Relaxed structures: AuCd

Biaxial strain was applied to AuCd in the (110) plane. Positive strain is tensile. The atoms and the rest of the lattice relaxed, so that the only stress is the imposed one.

AuCd (Pm-3m), -0.5% biaxial strain in the (110) plane, relaxed in r2SCAN (VASP):
{"group": "Cmmm", "cell": {"a": 4.725, "b": 4.771, "c": 3.341}, "sites": [["Au", "2c", 0, 0.5, 0.5], ["Cd", "2a", 0, 0, 0]]}

AuCd (Pm-3m), -0.5% biaxial strain in the (110) plane, relaxed in PBEsol (GPAW):
{"group": "Cmmm", "cell": {"a": 4.67, "b": 4.717, "c": 3.302}, "sites": [["Au", "2c", 0, 0.5, 0.5], ["Cd", "2a", 0, 0, 0]]}

AuCd (Pm-3m), -0.5% biaxial strain in the (110) plane, relaxed in LDA (SIESTA):
{"group": "Cmmm", "cell": {"a": 4.619, "b": 4.666, "c": 3.266}, "sites": [["Au", "2c", 0, 0.5, 0.5], ["Cd", "2a", 0, 0, 0]]}

AuCd (Pm-3m), +0.5% biaxial strain in the (110) plane, relaxed in r2SCAN (VASP):
{"group": "Cmmm", "cell": {"a": 4.728, "b": 4.772, "c": 3.374}, "sites": [["Au", "2c", 0, 0.5, 0.5], ["Cd", "2a", 0, 0, 0]]}

AuCd (Pm-3m), +0.5% biaxial strain in the (110) plane, relaxed in PBEsol (GPAW):
{"group": "Cmmm", "cell": {"a": 4.669, "b": 4.717, "c": 3.335}, "sites": [["Au", "2c", 0, 0.5, 0.5], ["Cd", "2a", 0, 0, 0]]}

AuCd (Pm-3m), +0.5% biaxial strain in the (110) plane, relaxed in LDA (SIESTA):
{"group": "Cmmm", "cell": {"a": 4.62, "b": 4.666, "c": 3.299}, "sites": [["Au", "2c", 0, 0.5, 0.5], ["Cd", "2a", 0, 0, 0]]}

AuCd (Pm-3m), +1% biaxial strain in the (110) plane, relaxed in r2SCAN (VASP):
{"group": "Cmmm", "cell": {"a": 4.706, "b": 4.796, "c": 3.391}, "sites": [["Au", "2c", 0, 0.5, 0.5], ["Cd", "2a", 0, 0, 0]]}

AuCd (Pm-3m), +1% biaxial strain in the (110) plane, relaxed in PBEsol (GPAW):
{"group": "Cmmm", "cell": {"a": 4.645, "b": 4.74, "c": 3.352}, "sites": [["Au", "2c", 0, 0.5, 0.5], ["Cd", "2a", 0, 0, 0]]}

AuCd (Pm-3m), +1% biaxial strain in the (110) plane, relaxed in LDA (SIESTA):
{"group": "Cmmm", "cell": {"a": 4.598, "b": 4.689, "c": 3.316}, "sites": [["Au", "2c", 0, 0.5, 0.5], ["Cd", "2a", 0, 0, 0]]}

AuCd (Pm-3m), +1% biaxial strain in the (110) plane, other dimensions held, relaxed in r2SCAN (VASP):
{"group": "Cmmm", "cell": {"a": 4.748, "b": 4.796, "c": 3.391}, "sites": [["Au", "2c", 0, 0.5, 0.5], ["Cd", "2a", 0, 0, 0]]}

AuCd (Pm-3m), +1% biaxial strain in the (110) plane, other dimensions held, relaxed in PBEsol (GPAW):
{"group": "Cmmm", "cell": {"a": 4.694, "b": 4.74, "c": 3.352}, "sites": [["Au", "2c", 0, 0.5, 0.5], ["Cd", "2a", 0, 0, 0]]}

AuCd (Pm-3m), +1% biaxial strain in the (110) plane, other dimensions held, relaxed in LDA (SIESTA):
{"group": "Cmmm", "cell": {"a": 4.642, "b": 4.689, "c": 3.316}, "sites": [["Au", "2c", 0, 0.5, 0.5], ["Cd", "2a", 0, 0, 0]]}
